Monoclinic Ag2ScAlS2Te2 from first principles

Ag2ScAlS2Te2 was derived from AgGaSTe (I212121) by replacing 50% of the Ga by Al in an ordered pattern, then replacing Ga by Sc.

How was it computed?
HSE06: hybrid DFT (VASP), gave the structure
G0W0@HSE06: many-body GW (VASP), at the HSE06 geometry
r2SCAN: meta-GGA DFT (VASP), relaxed for itself

Computing times, on virtual CPUs of a shared AMD EPYC server
Method | k-points | One run
HSE06 (VASP) | 3×3×3 | not given
r2SCAN (VASP) | 6×6×6 | not given
TASK (GPAW) | 6×6×6 | 7.6 min on 8 CPUs
G0W0@HSE06 (VASP) | 2×2×2 | not given
evGW@r2SCAN (VASP) | 2×2×2 | not given
One run is the wall time to compute the 8-atom cell from scratch, at fixed geometry with those k-points, plus any analysis of its bands, orbitals and charges, which differs between methods. Semilocal runs correct the energies, forces and stresses of HSE06 (VASP) for a coarse k-mesh, and a single run's time leaves them out.

The G0W0@HSE06 gap is rough, as its basis and k-mesh aren't fully converged. Spin-orbit coupling is left out of the properties listed below, though the crystal holds Te. The formation energy's elemental references include the S8 molecule. The HSE06 k-mesh is coarse, which can put its gap about 0.05 eV off.

Where are the atoms?
Monoclinic, C2 (No. 5), with a = 8.504 Å, b = 11.713 Å, c = 6.115 Å, β = 134.0°
S 4c (0.272, 0.0030, 0.485)
Al 2b (0, 0.6126, 1/2)
Sc 2a (0, 0.8996, 0)
Ag 2b (0, 0.1048, 1/2), 2a (0, 0.3919, 0)
Te 4c (0.264, 0.2425, 0.020)

What does the calculation predict?
Method | Band gap (eV) | Formation energy (eV/atom) | Volume per atom (Å³) | Harmonic-mean electron mass (m_e)
HSE06 | 1.92 | −0.848 | 27.36 | n/a
G0W0@HSE06 | 2.26 | n/a | n/a | n/a
r2SCAN | 1.39 | −0.836 | 27.04 | 0.435

In HSE06 the gap is indirect. evGW@r2SCAN tends to overestimate gaps. The self-consistent evGW@r2SCAN in the program VASP gives a band gap of 2.48 eV. The hybrid DD-r2SCANH in the program VASP has no result, as it needs a permittivity, and no sound one was reached.

What is known of its stability?
At 0 K, the machine-learned potential PET-MAD-S 1.6 finds no imaginary vibration in a supercell of 64 atoms.